Relaxed structures from a DFT study of S on O's site in HfO2 (Pca21)

They can include metastable forms and reference structures, such as a clean host or a free molecule. Learned potentials proposed many of the starting structures, and made any amorphous part.

A periodic cell (Hf64O127S, charge +4), relaxed in r2SCAN:
192
Lattice="0 10.0601 10.1175 0 10.0601 -10.1175 -10.4923 10.0601 0" pbc="T T T"
O -9.197 19.906 -8.986
O -1.198 10.324 -8.857
O -3.873 14.894 -8.851
O -6.5 15.366 -8.839
O -1.76 12.956 -8.31
O -7.296 18.184 -8.141
Hf -0.245 8.858 -7.581
Hf -2.793 11.274 -7.58
Hf -5.442 13.953 -7.576
Hf -8.067 16.296 -7.555
O -1.413 10.261 -6.315
O -4.041 14.926 -6.313
O -6.674 15.292 -6.314
O -9.26 19.875 -6.321
O -8.602 22.411 -5.889
O -0.724 7.9 -5.775
O -3.312 12.257 -5.77
O -5.949 12.94 -5.764
O -0.673 12.931 -5.831
O -3.382 17.329 -5.817
O -8.576 17.242 -5.711
O -5.95 17.913 -5.75
Hf -5.078 11.259 -5.06
Hf -7.703 13.931 -5.053
Hf -2.473 8.895 -5.043
Hf -2.468 13.919 -5.004
Hf -5.076 16.248 -5.024
Hf -10.337 16.268 -5.047
Hf -10.42 21.251 -4.987
Hf -7.677 18.87 -4.95
O -1.214 5.235 -3.782
O -3.843 9.894 -3.789
O -1.231 10.25 -3.776
O -6.463 10.286 -3.797
O -9.097 14.903 -3.794
O -3.824 14.904 -3.768
O -6.463 15.285 -3.773
O -1.185 15.266 -3.78
O -3.839 19.949 -3.787
O -9.093 19.967 -3.809
O -6.455 20.318 -3.754
O -9.048 25.018 -3.748
O -1.898 12.898 -3.266
O -1.923 17.929 -3.269
O -9.763 22.334 -3.324
O -7.148 22.992 -3.273
O -1.92 7.902 -3.243
O -4.553 12.252 -3.229
O -7.192 12.948 -3.206
O -9.788 17.279 -3.23
O -4.542 17.27 -3.231
O -7.161 17.954 -3.192
Hf -0.187 3.857 -2.538
Hf -2.786 6.221 -2.512
Hf -5.418 8.917 -2.542
Hf -0.181 8.886 -2.496
Hf -8.041 11.24 -2.547
Hf -2.814 11.246 -2.507
Hf -5.435 13.923 -2.502
Hf -0.161 13.926 -2.502
Hf -8.058 16.265 -2.532
Hf -2.814 16.274 -2.499
Hf -5.402 18.956 -2.489
Hf -8.033 21.305 -2.509
O -1.399 5.207 -1.26
O -4.044 9.875 -1.257
O -6.666 10.261 -1.279
O -1.426 10.265 -1.263
O -9.276 14.897 -1.274
O -6.683 15.306 -1.251
O -1.427 15.29 -1.257
O -9.282 19.95 -1.274
O -4.069 14.91 -1.233
O -4.033 19.947 -1.248
O -6.658 20.323 -1.244
O -9.296 24.982 -1.245
O -0.714 2.841 -0.712
O -3.334 7.207 -0.695
O -5.978 7.866 -0.728
O -0.722 7.908 -0.705
O -3.355 12.264 -0.717
O -6.041 12.918 -0.671
O -0.725 12.923 -0.724
O -8.592 17.265 -0.702
O -3.358 17.26 -0.69
O -5.95 17.951 -0.691
O -0.719 17.968 -0.717
O -8.588 22.326 -0.744
O -3.322 22.302 -0.716
O -5.949 22.991 -0.709
O -8.579 27.3 -0.675
O -8.651 12.201 -0.62
Hf -10.416 11.112 -0.19
Hf -7.678 8.844 -0.1
Hf -7.775 13.965 -0.091
Hf -2.459 3.865 -0.004
Hf -5.078 6.173 -0.03
Hf -2.462 8.914 0.016
Hf -5.053 11.263 -0.022
Hf -2.454 13.941 0.011
Hf -10.33 16.304 -0.022
Hf -5.107 16.258 0.044
Hf -2.49 18.938 -0.003
Hf -7.691 18.96 0.008
Hf -10.322 21.307 0.009
Hf -5.075 21.314 0.028
Hf -7.717 23.991 0.025
Hf -10.349 26.325 0.019
O -1.338 5.381 1.243
O -6.348 10.155 1.198
O -3.809 9.92 1.282
O -1.202 10.275 1.262
O -9.174 14.868 1.264
O -3.839 14.913 1.292
O -6.518 15.092 1.295
O -1.228 15.299 1.276
O -9.074 19.937 1.261
O -3.821 19.95 1.277
O -6.449 20.312 1.277
O -9.094 24.983 1.279
O -4.598 7.197 1.773
O -4.672 12.258 1.821
O -1.948 12.941 1.814
O -9.82 17.245 1.832
O -4.571 17.248 1.838
O -7.156 17.923 1.806
O -1.95 17.982 1.807
O -9.786 22.316 1.804
O -4.493 22.337 1.822
O -7.15 22.996 1.807
O -9.819 27.324 1.845
O -1.962 7.954 1.856
O -7.624 12.704 1.978
Hf -2.883 6.276 2.52
Hf -0.182 8.92 2.532
Hf -7.869 10.543 2.452
Hf -2.793 11.265 2.546
Hf -0.173 13.93 2.54
Hf -2.792 16.277 2.534
Hf -5.41 18.97 2.547
Hf -8.049 21.313 2.535
Hf -0.365 4.208 2.599
Hf -5.299 8.838 2.6
Hf -5.333 13.974 2.631
Hf -8.068 16.304 2.554
S -9.043 12.577 2.726
O -1.472 5.324 3.841
O -4.019 9.914 3.818
O -1.421 10.284 3.785
O -4.021 14.943 3.816
O -6.636 15.343 3.816
O -1.42 15.3 3.8
O -9.288 19.96 3.778
O -4.025 19.967 3.79
O -6.658 20.336 3.789
O -9.287 24.989 3.789
O -6.576 10.177 3.887
O -9.296 14.988 3.851
O -3.369 12.29 4.326
O -6.003 12.941 4.345
O -0.71 12.94 4.349
O -8.564 17.304 4.345
O -3.329 17.288 4.337
O -8.58 22.314 4.349
O -0.697 7.938 4.37
O -5.937 17.999 4.369
Hf -2.455 8.915 5.058
Hf -5.07 11.265 5.098
Hf -2.437 13.94 5.08
Hf -5.045 16.34 5.09
Hf -10.314 16.35 5.138
Hf -7.694 18.994 5.059
Hf -10.324 21.309 5.055
Hf -7.617 14.09 5.171
O -1.227 10.264 6.31
O -3.828 14.928 6.332
O -9.086 19.954 6.292
O -6.433 15.325 6.353
O -4.536 12.253 6.876
O -1.921 12.928 6.872
O -9.77 17.283 6.903
O -4.529 17.292 6.884
O -7.172 17.982 6.893
O -9.802 22.278 6.908
Hf -0.206 8.876 7.539
Hf -2.818 11.254 7.579
Hf -5.402 13.921 7.622
Hf -8.026 16.298 7.641
O -1.425 10.233 8.813
O -4.016 14.898 8.85
O -9.274 19.89 8.769
O -6.656 15.272 8.862

A periodic cell (Hf64O127S, charge -2), relaxed in r2SCAN:
192
Lattice="0 10.0601 10.1175 0 10.0601 -10.1175 -10.4923 10.0601 0" pbc="T T T"
O -1.221 10.2 -8.929
O -3.87 14.903 -8.862
O -6.454 15.293 -8.854
O -9.025 19.903 -8.887
O -2.013 13.065 -8.257
O -7.138 17.946 -8.291
Hf -0.138 8.921 -7.605
Hf -2.763 11.291 -7.603
Hf -5.413 13.921 -7.59
Hf -8.03 16.264 -7.582
O -1.38 10.263 -6.359
O -4.062 14.915 -6.318
O -6.662 15.259 -6.33
O -9.186 19.833 -6.322
O -1.521 15.334 -6.225
O -0.688 7.895 -5.805
O -3.307 12.227 -5.768
O -5.942 12.906 -5.778
O -8.544 17.22 -5.751
O -3.35 17.294 -5.782
O -5.946 17.91 -5.791
O -0.688 13.029 -5.578
O -8.415 22.161 -5.621
Hf -2.424 8.907 -5.086
Hf -5.05 11.225 -5.063
Hf -7.69 13.903 -5.066
Hf -10.319 16.267 -5.073
Hf -10.257 21.352 -5.114
Hf -2.458 13.895 -4.986
Hf -5.067 16.261 -5.034
Hf -7.685 18.92 -5.03
O -1.199 5.212 -3.805
O -3.818 9.864 -3.797
O -6.435 10.253 -3.778
O -1.193 10.274 -3.829
O -9.089 14.865 -3.817
O -3.844 14.908 -3.771
O -6.45 15.251 -3.807
O -1.21 15.296 -3.759
O -9.074 19.909 -3.784
O -3.829 19.94 -3.772
O -6.444 20.293 -3.753
O -9.057 24.958 -3.753
O -1.912 7.89 -3.294
O -4.534 12.23 -3.251
O -7.162 12.905 -3.253
O -9.79 17.252 -3.289
O -7.14 17.905 -3.271
O -1.947 12.942 -3.157
O -4.545 17.262 -3.225
O -1.945 17.957 -3.215
O -9.788 22.278 -3.229
O -7.14 22.966 -3.176
Hf -0.161 8.905 -2.565
Hf -8.035 16.223 -2.582
Hf -0.179 3.836 -2.539
Hf -2.772 6.216 -2.527
Hf -5.398 8.875 -2.522
Hf -8.028 11.223 -2.529
Hf -2.782 11.22 -2.523
Hf -5.419 13.904 -2.515
Hf -0.157 13.918 -2.53
Hf -2.785 16.254 -2.511
Hf -5.453 18.928 -2.464
Hf -8.047 21.267 -2.498
O -1.402 5.187 -1.289
O -4.026 9.865 -1.256
O -1.421 10.246 -1.273
O -9.276 14.863 -1.28
O -4.039 14.879 -1.252
O -6.674 15.245 -1.283
O -6.649 10.244 -1.248
O -1.41 15.281 -1.241
O -9.331 19.924 -1.249
O -4.054 19.928 -1.249
O -6.711 20.261 -1.212
O -9.284 24.968 -1.25
O -8.558 17.248 -0.891
O -0.747 7.861 -0.813
O -0.73 2.812 -0.746
O -3.316 7.199 -0.709
O -5.928 7.878 -0.717
O -8.586 12.211 -0.726
O -3.325 12.222 -0.706
O -5.965 12.895 -0.72
O -0.688 12.924 -0.693
O -3.331 17.238 -0.705
O -5.973 17.916 -0.673
O -0.693 17.942 -0.724
O -8.571 22.308 -0.722
O -3.329 22.285 -0.696
O -5.935 22.974 -0.689
O -8.553 27.303 -0.691
Hf -10.343 11.151 -0.132
Hf -10.281 16.297 -0.09
Hf -2.445 3.852 0.017
Hf -5.068 6.183 -0.016
Hf -7.671 8.86 -0.001
Hf -2.413 8.887 0.008
Hf -5.045 11.238 0.017
Hf -7.703 13.907 0.031
Hf -2.428 13.905 0.003
Hf -5.083 16.235 0.02
Hf -2.461 18.926 0.006
Hf -10.301 21.291 0.038
Hf -5.1 21.262 0.029
Hf -7.698 23.975 0.002
Hf -10.316 26.325 0.013
Hf -7.791 18.825 0.135
O -1.273 5.389 1.217
O -6.443 15.215 1.231
O -8.988 20.087 1.249
O -3.79 9.862 1.274
O -6.387 10.207 1.287
O -1.157 10.198 1.27
O -3.81 14.893 1.273
O -9.129 14.983 1.262
O -1.196 15.273 1.272
O -3.805 19.939 1.271
O -6.415 20.276 1.305
O -9.066 24.971 1.266
O -9.536 17.611 1.366
O -4.526 7.201 1.789
O -4.52 12.227 1.819
O -7.136 12.868 1.81
O -1.902 12.904 1.814
O -4.52 17.25 1.812
O -1.895 17.936 1.804
O -9.769 22.329 1.837
O -4.555 22.275 1.835
O -7.154 22.99 1.806
O -9.774 27.328 1.825
O -1.896 7.892 1.863
O -7.119 17.929 1.906
S -9.97 12.154 2.091
Hf -2.843 6.217 2.53
Hf -2.759 11.22 2.536
Hf -5.412 13.933 2.533
Hf -0.161 13.919 2.54
Hf -2.779 16.265 2.532
Hf -8.004 21.309 2.547
Hf -0.149 8.743 2.617
Hf -5.366 8.857 2.557
Hf -7.858 11.132 2.583
Hf -8.206 16.301 2.636
Hf -5.384 18.932 2.552
Hf -0.221 4.293 2.651
O -4.002 9.87 3.804
O -1.387 10.261 3.796
O -4.009 14.89 3.796
O -6.615 15.292 3.789
O -1.406 15.28 3.794
O -9.246 19.911 3.778
O -3.995 19.947 3.789
O -6.622 20.322 3.816
O -9.276 24.954 3.785
O -6.559 10.194 3.852
O -9.134 14.724 3.921
O -5.908 12.9 4.337
O -3.314 17.268 4.33
O -3.304 12.216 4.355
O -0.69 12.921 4.355
O -8.526 17.276 4.429
O -5.9 17.978 4.395
O -8.57 22.281 4.362
O -0.7 7.965 4.479
Hf -10.284 16.262 5.019
Hf -10.315 21.269 5.043
Hf -2.453 8.906 5.081
Hf -5.045 11.222 5.092
Hf -7.641 13.889 5.101
Hf -2.442 13.916 5.06
Hf -5.063 16.253 5.053
Hf -7.657 18.967 5.083
O -1.21 10.26 6.322
O -3.812 14.908 6.324
O -6.431 15.271 6.334
O -9.066 19.938 6.301
O -4.529 12.239 6.881
O -1.923 12.913 6.866
O -9.759 17.271 6.89
O -4.529 17.251 6.887
O -7.147 17.957 6.902
O -9.792 22.262 6.887
Hf -0.181 8.851 7.553
Hf -2.801 11.24 7.604
Hf -5.411 13.911 7.613
Hf -8.046 16.265 7.594
O -1.425 10.215 8.819
O -9.262 19.874 8.803
O -4.023 14.9 8.851
O -6.651 15.273 8.856

A periodic cell (Hf64O127S, charge -4), relaxed in r2SCAN:
192
Lattice="0 10.0601 10.1175 0 10.0601 -10.1175 -10.4923 10.0601 0" pbc="T T T"
O -1.253 10.184 -8.931
O -9.026 19.882 -8.863
O -3.903 14.898 -8.844
O -6.473 15.274 -8.84
O -7.148 17.918 -8.262
O -2.051 13.077 -8.211
Hf -0.147 8.917 -7.617
Hf -2.769 11.277 -7.613
Hf -5.468 13.899 -7.552
Hf -8.05 16.231 -7.548
O -1.395 10.252 -6.357
O -4.1 14.904 -6.309
O -6.731 15.198 -6.293
O -9.207 19.83 -6.317
O -1.543 15.322 -6.219
O -0.7 7.885 -5.799
O -3.318 12.212 -5.769
O -8.569 17.225 -5.761
O -3.369 17.28 -5.777
O -5.96 17.89 -5.788
O -5.978 12.871 -5.749
O -0.698 13.026 -5.571
O -8.429 22.157 -5.618
Hf -2.428 8.884 -5.093
Hf -5.071 11.197 -5.065
Hf -10.269 21.343 -5.123
Hf -2.477 13.878 -4.988
Hf -10.337 16.241 -5.034
Hf -5.108 16.226 -5.02
Hf -7.707 18.907 -5.043
Hf -7.811 13.763 -4.944
O -1.197 5.152 -3.8
O -3.814 9.848 -3.799
O -6.421 10.196 -3.831
O -1.203 10.262 -3.835
O -3.835 14.906 -3.769
O -9.033 15.001 -3.827
O -6.43 15.213 -3.778
O -1.214 15.292 -3.759
O -9.081 19.911 -3.795
O -3.848 19.917 -3.773
O -6.453 20.29 -3.761
O -9.064 24.96 -3.747
O -1.922 7.864 -3.299
O -4.531 12.213 -3.261
O -9.795 17.281 -3.273
O -7.144 17.903 -3.284
O -7.141 12.882 -3.162
O -1.957 12.932 -3.165
O -4.555 17.25 -3.222
O -1.944 17.971 -3.222
O -9.798 22.273 -3.235
O -7.147 22.959 -3.183
Hf -0.176 8.894 -2.57
Hf -8.013 16.224 -2.575
Hf -2.765 6.183 -2.53
Hf -5.42 8.886 -2.533
Hf -2.792 11.205 -2.534
Hf -5.417 13.874 -2.5
Hf -0.168 13.912 -2.538
Hf -2.78 16.265 -2.52
Hf -5.46 18.922 -2.477
Hf -8.056 21.259 -2.511
Hf -0.167 3.629 -2.43
Hf -8.259 11.273 -2.442
O -1.403 5.18 -1.283
O -4.024 9.843 -1.264
O -1.436 10.232 -1.282
O -6.637 10.256 -1.267
O -9.255 14.816 -1.276
O -4.029 14.869 -1.253
O -6.654 15.253 -1.264
O -1.418 15.269 -1.252
O -9.338 19.91 -1.274
O -4.081 19.92 -1.251
O -1.479 20.211 -1.292
O -6.726 20.244 -1.229
O -9.299 24.942 -1.248
O -8.575 17.221 -0.88
O -0.756 7.849 -0.806
O -3.323 7.17 -0.703
O -5.931 7.863 -0.723
O -3.341 12.205 -0.721
O -5.936 12.92 -0.666
O -0.709 12.906 -0.719
O -3.345 17.224 -0.709
O -5.98 17.898 -0.685
O -0.705 17.918 -0.709
O -8.58 22.293 -0.738
O -3.33 22.269 -0.69
O -5.944 22.957 -0.715
O -0.764 2.868 -0.599
O -8.529 12.2 -0.607
O -8.528 27.235 -0.65
Hf -10.324 11.142 -0.207
Hf -10.301 16.256 -0.11
Hf -2.473 3.858 0.043
Hf -5.086 6.167 -0.012
Hf -7.663 8.85 -0.002
Hf -2.431 8.869 0
Hf -5.072 11.214 -0.004
Hf -2.445 13.894 -0.015
Hf -5.087 16.215 0.01
Hf -2.471 18.902 0.025
Hf -10.326 21.271 0.012
Hf -5.104 21.263 0.025
Hf -7.711 23.967 -0.01
Hf -10.318 26.324 0.017
Hf -7.69 13.92 0.058
Hf -7.798 18.802 0.111
O -1.292 5.383 1.231
O -1.177 10.177 1.248
O -6.445 15.213 1.25
O -9.016 20.048 1.207
O -3.808 9.852 1.267
O -6.407 10.197 1.286
O -3.823 14.874 1.274
O -9.149 14.973 1.276
O -1.212 15.255 1.264
O -3.831 19.924 1.269
O -6.423 20.241 1.27
O -9.073 24.941 1.278
O -9.561 17.577 1.364
O -7.147 22.948 1.746
O -4.542 7.196 1.786
O -4.545 12.206 1.828
O -1.928 12.88 1.772
O -4.532 17.235 1.806
O -1.91 17.914 1.819
O -9.792 22.309 1.772
O -4.577 22.261 1.842
O -9.794 27.309 1.829
O -1.927 7.875 1.864
O -7.154 12.877 1.856
O -7.139 17.914 1.893
S -10.011 12.138 2.091
Hf -2.871 6.202 2.542
Hf -2.779 11.213 2.526
Hf -5.42 13.915 2.542
Hf -0.172 13.898 2.516
Hf -2.791 16.241 2.533
Hf -5.398 18.916 2.544
Hf -8.001 21.27 2.466
Hf -0.177 8.704 2.605
Hf -5.392 8.841 2.557
Hf -7.894 11.126 2.574
Hf -8.231 16.3 2.647
Hf -0.241 4.274 2.659
O -9.251 19.868 3.747
O -4.023 9.858 3.802
O -6.582 10.185 3.845
O -1.409 10.226 3.759
O -4.024 14.876 3.805
O -6.631 15.28 3.794
O -1.437 15.261 3.792
O -4.005 19.922 3.785
O -6.636 20.298 3.775
O -9.347 24.935 3.801
O -9.156 14.722 3.929
O -8.571 22.254 4.16
O -0.755 12.869 4.256
O -3.332 17.252 4.327
O -3.319 12.201 4.358
O -5.914 12.895 4.356
O -8.531 17.268 4.446
O -5.923 17.958 4.382
O -0.717 7.954 4.476
Hf -10.303 21.267 4.947
Hf -10.292 16.266 5.033
Hf -2.465 8.895 5.074
Hf -5.054 11.213 5.086
Hf -7.654 13.887 5.099
Hf -2.428 13.905 5.066
Hf -5.075 16.249 5.062
Hf -7.663 18.98 5.091
O -1.23 10.298 6.278
O -3.816 14.883 6.329
O -6.439 15.261 6.335
O -9.133 19.969 6.295
O -9.538 22.592 6.391
O -4.526 12.224 6.881
O -1.896 12.862 6.88
O -4.538 17.239 6.886
O -9.769 17.291 6.908
O -7.163 17.947 6.901
Hf -0.178 8.935 7.56
Hf -2.806 11.202 7.603
Hf -5.417 13.9 7.605
Hf -8.069 16.274 7.608
O -4.035 14.885 8.854
O -6.654 15.255 8.853
O -9.172 19.699 8.874

A periodic cell (Hf64O127S, charge -3, atomic moments summing to 0.8 μB), relaxed in r2SCAN:
192
Lattice="0 10.0601 10.1175 0 10.0601 -10.1175 -10.4923 10.0601 0" pbc="T T T"
O -1.22 10.202 -8.93
O -3.894 14.889 -8.869
O -6.466 15.3 -8.856
O -9.032 19.9 -8.889
O -7.144 17.952 -8.289
O -2.035 13.072 -8.238
Hf -0.137 8.93 -7.605
Hf -2.764 11.294 -7.602
Hf -5.415 13.925 -7.598
Hf -8.032 16.267 -7.584
O -1.374 10.276 -6.355
O -4.074 14.913 -6.317
O -6.665 15.261 -6.331
O -9.187 19.837 -6.319
O -1.55 15.386 -6.184
O -0.688 7.899 -5.804
O -3.309 12.23 -5.764
O -5.943 12.908 -5.777
O -8.546 17.224 -5.753
O -3.369 17.309 -5.762
O -5.954 17.914 -5.793
O -0.686 13.045 -5.573
O -8.415 22.166 -5.625
Hf -2.419 8.911 -5.084
Hf -5.048 11.229 -5.062
Hf -7.689 13.904 -5.068
Hf -10.318 16.27 -5.074
Hf -10.256 21.364 -5.111
Hf -2.458 13.903 -4.987
Hf -5.068 16.268 -5.034
Hf -7.686 18.928 -5.034
O -1.198 5.213 -3.805
O -3.817 9.864 -3.796
O -6.433 10.255 -3.777
O -1.192 10.273 -3.825
O -9.088 14.868 -3.821
O -3.847 14.91 -3.77
O -6.451 15.251 -3.806
O -9.073 19.912 -3.783
O -3.827 19.944 -3.768
O -6.442 20.294 -3.756
O -9.058 24.946 -3.761
O -1.212 15.288 -3.741
O -1.913 7.888 -3.294
O -7.161 12.904 -3.255
O -9.791 17.254 -3.292
O -7.141 17.906 -3.273
O -4.536 12.229 -3.247
O -1.949 12.938 -3.152
O -4.55 17.26 -3.214
O -1.951 17.958 -3.204
O -9.791 22.276 -3.226
O -7.138 22.966 -3.177
Hf -0.162 8.901 -2.559
Hf -8.037 16.223 -2.581
Hf -0.178 3.828 -2.545
Hf -2.769 6.21 -2.518
Hf -5.398 8.874 -2.519
Hf -8.028 11.222 -2.532
Hf -2.782 11.217 -2.519
Hf -5.422 13.904 -2.513
Hf -0.159 13.915 -2.528
Hf -2.785 16.251 -2.51
Hf -5.455 18.931 -2.463
Hf -8.046 21.269 -2.497
O -1.389 5.177 -1.288
O -4.029 9.867 -1.256
O -6.65 10.243 -1.25
O -1.422 10.243 -1.269
O -9.274 14.85 -1.286
O -4.04 14.878 -1.251
O -6.675 15.245 -1.281
O -9.333 19.925 -1.251
O -9.285 24.968 -1.252
O -1.412 15.281 -1.234
O -4.056 19.927 -1.247
O -6.71 20.263 -1.214
O -8.562 17.247 -0.898
O -0.739 2.777 -0.787
O -0.747 7.855 -0.809
O -3.316 7.201 -0.707
O -5.929 7.878 -0.716
O -8.581 12.207 -0.733
O -3.324 12.221 -0.703
O -5.964 12.894 -0.721
O -0.688 12.924 -0.688
O -3.329 17.236 -0.7
O -5.974 17.915 -0.673
O -0.691 17.94 -0.72
O -8.571 22.313 -0.726
O -3.329 22.288 -0.693
O -5.935 22.977 -0.688
O -8.55 27.3 -0.687
Hf -10.341 11.143 -0.136
Hf -10.282 16.274 -0.081
Hf -2.413 3.848 0.044
Hf -5.062 6.181 -0.011
Hf -7.669 8.861 0
Hf -2.405 8.88 0.024
Hf -5.047 11.237 0.019
Hf -7.71 13.906 0.038
Hf -2.428 13.902 0.007
Hf -5.083 16.236 0.019
Hf -2.461 18.926 0.007
Hf -10.3 21.287 0.041
Hf -5.098 21.266 0.029
Hf -7.699 23.978 -0.001
Hf -10.315 26.325 0.013
Hf -7.797 18.816 0.142
O -1.319 5.477 1.224
O -6.432 15.214 1.23
O -8.974 20.104 1.235
O -3.797 9.866 1.272
O -6.393 10.211 1.285
O -1.159 10.213 1.272
O -3.805 14.896 1.273
O -9.109 15.01 1.25
O -1.195 15.276 1.275
O -3.806 19.937 1.271
O -6.411 20.278 1.305
O -9.069 24.972 1.264
O -9.518 17.628 1.358
O -4.537 7.201 1.79
O -4.513 12.23 1.816
O -7.124 12.874 1.813
O -1.902 12.908 1.819
O -4.515 17.252 1.812
O -1.893 17.94 1.808
O -9.768 22.333 1.837
O -4.567 22.267 1.841
O -7.157 22.994 1.803
O -9.777 27.329 1.827
O -1.916 7.925 1.895
O -7.105 17.933 1.905
S -9.967 12.195 2.063
Hf -2.843 6.199 2.537
Hf -2.753 11.213 2.534
Hf -5.405 13.935 2.532
Hf -0.159 13.92 2.539
Hf -2.774 16.268 2.531
Hf -8.001 21.31 2.544
Hf -0.154 8.708 2.643
Hf -5.367 8.86 2.555
Hf -7.877 11.141 2.583
Hf -8.202 16.304 2.633
Hf -5.379 18.937 2.551
Hf -0.241 4.31 2.65
O -4.001 9.875 3.803
O -6.56 10.203 3.849
O -1.385 10.261 3.803
O -3.995 14.891 3.795
O -6.585 15.311 3.788
O -1.4 15.285 3.795
O -9.241 19.92 3.77
O -3.989 19.949 3.792
O -6.617 20.326 3.815
O -9.274 24.956 3.783
O -9.08 14.732 3.885
O -5.9 12.905 4.338
O -3.31 17.272 4.33
O -3.301 12.218 4.352
O -0.686 12.922 4.352
O -8.53 17.292 4.421
O -5.892 17.985 4.4
O -8.568 22.284 4.359
O -0.692 7.969 4.505
Hf -10.288 16.227 4.993
Hf -10.313 21.264 5.039
Hf -2.453 8.904 5.087
Hf -5.041 11.223 5.091
Hf -7.633 13.901 5.089
Hf -2.439 13.916 5.056
Hf -5.056 16.256 5.052
Hf -7.656 18.967 5.079
O -1.204 10.262 6.327
O -3.809 14.91 6.323
O -6.429 15.274 6.333
O -9.065 19.932 6.297
O -4.528 12.241 6.882
O -1.924 12.912 6.851
O -9.763 17.256 6.899
O -4.526 17.252 6.891
O -7.148 17.957 6.902
O -9.785 22.26 6.875
Hf -0.18 8.842 7.55
Hf -2.795 11.248 7.613
Hf -5.408 13.914 7.614
Hf -8.051 16.264 7.588
O -1.428 10.2 8.819
O -4.019 14.906 8.847
O -9.259 19.867 8.798
O -6.652 15.272 8.853
